Relaxed structures: Ag5InF8

One point defect at a time was put into Ag5InF8: F vacancy (site 1 of 3); Ag interstitial. The perfect cell has 28 atoms. Its lattice was held, and the atoms relaxed.

Ag5InF8 (C2/m), relaxed in r2SCAN (our DFT code):
{"group": "C2/m", "cell": {"a": 9.66, "b": 7.506, "c": 7.23, "beta": 123.34}, "sites": [["Ag", "2a", 0, 0, 0], ["Ag", "4e", 0.25, 0.25, 0], ["Ag", "4i", 0.102, 0.5, 0.403], ["F", "4i", 0.21, 0.5, 0.7869], ["F", "4i", 0.2465, 0, 0.7701], ["F", "8j", 0.05, 0.1884, 0.332], ["In", "2c", 0, 0, 0.5]]}

Ag5InF8 (C2/m), relaxed in AM05 (SIESTA):
{"group": "C2/m", "cell": {"a": 9.805, "b": 7.531, "c": 7.257, "beta": 123.43}, "sites": [["Ag", "2a", 0, 0, 0], ["Ag", "4e", 0.25, 0.25, 0], ["Ag", "4i", 0.105, 0.5, 0.4077], ["F", "4i", 0.2064, 0.5, 0.787], ["F", "4i", 0.2473, 0, 0.7676], ["F", "8j", 0.0468, 0.1884, 0.3248], ["In", "2c", 0, 0, 0.5]]}

A neutral F vacancy (site 1 of 3) in Ag5InF8 (C2/m), 28-atom cell, relaxed in r2SCAN (our DFT code):
27
Lattice="-1.0502 -3.7532 -6.0094 -1.0502 3.7532 -6.0094 9.6548 0 -0.3099" pbc="T T T"
Ag -1.966 0 -11.966
F 4.085 0 -10.837
F -0.196 0 -10.419
Ag 2.111 0 -9.576
In 5.544 0 -9.446
F 4.745 -1.437 -8.159
Ag -1.04 0 -8.152
F 4.745 1.437 -8.159
F -0.307 -2.297 -7.982
F -0.307 2.297 -7.982
F 1.606 0 -7.276
Ag 6.841 -1.482 -6.734
Ag 6.841 1.482 -6.734
Ag 3.701 0 -6.196
Ag 1.331 -1.924 -5.931
Ag 1.331 1.924 -5.931
F 5.782 0 -5.179
F 0.457 0 -4.564
F 7.734 -2.317 -4.434
F 7.734 2.317 -4.434
F 2.977 -1.388 -4.073
F 2.977 1.388 -4.073
Ag 7.965 0 -3.831
In 1.851 0 -3.005
Ag 5.33 0 -2.737
F 7.766 0 -1.464
F 3.231 0 -1.425

A neutral F vacancy (site 1 of 3) in Ag5InF8 (C2/m), 28-atom cell, relaxed in PBEsol (our DFT code):
27
Lattice="-1.2558 -3.6915 -6.1026 -1.2558 3.6915 -6.1026 9.6876 0 0.0098" pbc="T T T"
Ag -2.322 0 -12.183
F 3.766 0 -10.635
F -0.545 0 -10.534
Ag 1.7 0 -9.513
In 5.295 0 -9.318
Ag -1.572 0 -8.435
F 4.507 -1.489 -8.06
F 4.507 1.489 -8.06
F -0.551 -2.176 -8.029
F -0.551 2.176 -8.029
F 1.624 0 -7.178
Ag 6.586 -1.482 -6.61
Ag 6.586 1.482 -6.61
Ag 3.636 0 -6.071
Ag 1.134 -1.894 -5.934
Ag 1.134 1.894 -5.934
F 5.695 0 -5.018
F 0.299 0 -4.502
F 7.616 -2.248 -4.333
F 7.616 2.248 -4.333
F 2.835 -1.396 -4.065
F 2.835 1.396 -4.065
Ag 7.817 0 -3.558
In 1.731 0 -2.973
Ag 5.205 0 -2.643
F 3.153 0 -1.411
F 7.841 0 -1.218

A neutral F vacancy (site 1 of 3) in Ag5InF8 (C2/m), 28-atom cell, relaxed in AM05 (SIESTA):
27
Lattice="-1.0811 -3.7655 -6.027 -1.0811 3.7655 -6.027 9.8008 0 -0.2867" pbc="T T T"
Ag -2.029 0 -12.007
F 4.142 0 -10.787
F -0.189 0 -10.469
Ag 2.124 0 -9.585
In 5.647 0 -9.413
Ag -1.236 0 -8.335
F 4.8 -1.483 -8.14
F 4.8 1.483 -8.14
F -0.357 -2.281 -7.961
F -0.357 2.281 -7.961
F 1.752 0 -7.257
Ag 6.912 -1.493 -6.768
Ag 6.912 1.493 -6.768
Ag 3.811 0 -6.161
Ag 1.311 -1.91 -5.949
Ag 1.311 1.91 -5.949
F 5.929 0 -5.183
F 0.424 0 -4.567
F 7.876 -2.313 -4.466
F 7.876 2.313 -4.466
F 2.998 -1.392 -4.087
F 2.998 1.392 -4.087
Ag 8.078 0 -3.782
In 1.841 0 -2.999
Ag 5.358 0 -2.749
F 3.245 0 -1.412
F 7.879 0 -1.448

A neutral Ag interstitial in Ag5InF8 (C2/m), 28-atom cell, relaxed in r2SCAN (our DFT code):
29
Lattice="-1.0502 -3.7532 -6.0094 -1.0502 3.7532 -6.0094 9.6548 0 -0.3099" pbc="T T T"
F 6.687 -0.744 -10.147
Ag -0.351 -0.189 -9.454
F 4.122 0.182 -9.193
In 6.113 0.491 -8.476
Ag 2.897 -1.453 -7.838
F 1.369 0.288 -7.776
F 8.055 0.295 -7.74
F 6.583 2.523 -7.685
F 6.067 -1.52 -7.584
Ag 2.902 1.836 -7.08
Ag -0.294 2.249 -6.957
F 4.919 0.713 -6.676
Ag 0.004 -1.259 -6.386
Ag 7.467 -3.217 -6.18
F 0.448 -3.44 -5.718
Ag 2.835 -3.271 -5.485
Ag 5.079 -1.39 -5.259
F 2.693 -0.839 -5.216
F 0.126 0.756 -5.078
Ag 5.182 2.539 -5.113
F 7.152 -1.909 -4.176
F 2.663 2.041 -4.214
In 1.666 0.255 -3.755
F 5.55 0.589 -3.814
Ag 7.923 0.494 -3.698
F 0.603 -1.47 -3.354
F 3.061 -0.072 -2.25
F 0.423 1.199 -2.338
Ag 5.784 0.25 -1.51

A neutral Ag interstitial in Ag5InF8 (C2/m), 28-atom cell, relaxed in PBEsol (our DFT code):
29
Lattice="-1.2558 -3.6915 -6.1026 -1.2558 3.6915 -6.1026 9.6876 0 0.0098" pbc="T T T"
F 6.579 -0.678 -9.834
Ag -0.612 -0.281 -9.547
F 3.908 0.358 -9.004
In 5.924 0.606 -8.248
Ag 2.655 -1.522 -7.953
F 1.25 0.28 -7.862
F 6.552 2.663 -7.617
F 7.856 0.31 -7.478
F 5.687 -1.315 -7.274
Ag 2.719 1.906 -7.224
Ag -0.382 2.098 -7.021
Ag -0.064 -1.349 -6.742
F 4.721 1.047 -6.526
Ag 7.21 -3.454 -5.776
F 0.057 -3.429 -5.774
Ag 2.411 -3.183 -5.658
F 2.741 -0.862 -5.205
F -0.059 0.463 -5.181
Ag 4.939 -1.827 -5.026
Ag 4.757 2.703 -4.879
F 2.401 1.967 -4.307
F 7.06 -1.784 -3.935
In 1.509 0.125 -3.835
Ag 7.734 0.574 -3.516
F 5.381 0.968 -3.445
F 0.627 -1.664 -3.345
F 0.241 1.093 -2.459
F 2.873 -0.109 -2.264
Ag 5.849 0.29 -1.266

A neutral Ag interstitial in Ag5InF8 (C2/m), 28-atom cell, relaxed in AM05 (SIESTA):
29
Lattice="-1.0811 -3.7655 -6.027 -1.0811 3.7655 -6.027 9.8008 0 -0.2867" pbc="T T T"
F 6.74 -0.747 -10.197
Ag -0.375 -0.193 -9.452
F 4.159 0.237 -9.285
In 6.179 0.491 -8.496
Ag 2.971 -1.391 -7.865
F 1.396 0.33 -7.8
F 8.153 0.302 -7.757
F 6.177 -1.556 -7.596
F 6.601 2.512 -7.601
Ag 2.948 1.865 -7.112
Ag -0.333 2.237 -6.921
F 4.888 0.631 -6.71
Ag 0.149 -1.283 -6.466
Ag 7.549 -3.188 -6.171
F 0.41 -3.472 -5.702
Ag 2.835 -3.277 -5.536
Ag 5.148 -1.481 -5.266
F 2.731 -0.868 -5.21
Ag 5.234 2.547 -5.159
F 0.1 0.671 -5.077
F 7.28 -1.86 -4.159
F 2.66 2.074 -4.224
F 5.641 0.601 -3.847
In 1.689 0.248 -3.735
Ag 8.026 0.506 -3.638
F 0.636 -1.495 -3.282
F 0.387 1.199 -2.32
F 3.109 0.001 -2.194
Ag 5.856 0.274 -1.531
